ReRh5Ni2 (I4/mmm)

ReRh5Ni2 was derived from MnRh5Ni2 (I4/mmm) by replacing Mn by Re.

The geometry is from r2SCAN (VASP, 500 eV cutoff) under symmetry constraints. Single-point runs followed with v2-sregTM (VASP). Values from PBEsol (GPAW) and the machine-learned potential PET-OMat-S follow a separate relaxation.

Computing times, on virtual CPUs of a shared AMD EPYC server
Method | k-points | One run
r2SCAN (VASP) | 11×11×11 | not given
PBEsol (GPAW) | 11×11×11 | 16 min on 8 CPUs
v2-sregTM (VASP) | 11×11×11 | not given
PET-OMat-S | n/a | under 1 s on 1 CPU
PBEsol+DMFT (w2dynamics) | 10×10×10 | not given
One run is the wall time to compute the 8-atom cell from scratch, at fixed geometry with those k-points, plus any analysis of its bands, orbitals and charges, which differs between methods. DMFT's k-points and times are for primitive cells, which can have fewer atoms, and one run covers its bands and all the iterations of its loop.

r2SCAN tends to overstate a metal's moments. v2-sregTM is a simplified and regularised form of Tao and Mo's meta-GGA. The density of states is a broadened average over interpolated bands, and can be 20% or more from the value at the Fermi level itself. The spins were started parallel, and another order may lie lower.

The crystal is tetragonal (I4/mmm). Its primitive cell in fractional coordinates:
a, b, c = 3.813, 3.813, 7.732 Å; α, β, γ = 104.28°, 75.72°, 90°
Re 0 0 0
Ni 0.2524 0.7476 0.4952
Ni 0.7476 0.2524 0.5048
Rh 0.5 0.5 0
Rh 0.6274 0.8726 0.7453
Rh 0.3726 0.1274 0.2547
Rh 0.1274 0.3726 0.7453
Rh 0.8726 0.6274 0.2547

Property | Method and value
Formation energy (eV/atom) | r2SCAN gives −0.022, PBEsol gives −0.026, PET-OMat-S gives −0.035
Spin moment per atom (μB) | r2SCAN gives 0.23, PBEsol gives 0.10, v2-sregTM gives 0.17
Volume per atom (Å³) | r2SCAN gives 13.17, PBEsol gives 13.00, PET-OMat-S gives 13.40
Bulk modulus (GPa) | PET-OMat-S gives 239
Density of states at E_F (states/eV per atom) | r2SCAN gives 1.03, PBEsol gives 1.21, v2-sregTM gives 1.11

It has no band gap in r2SCAN, and the states at the Fermi level are mainly Rh d and Ni d. Dynamical mean-field theory (PBEsol+DMFT in w2dynamics; U = 8.5 eV and J = 0.93 eV on Ni d; U = 4.5 eV and J = 0.67 eV on Rh d) describes the paramagnet at 600 K. Such results depend on U and J. The paramagnet is a Fermi liquid. It has a mass enhancement of 1.5 and no large unscreened d moment.

At 0 K, PET-OMat-S finds no imaginary vibration in a supercell of 32 atoms.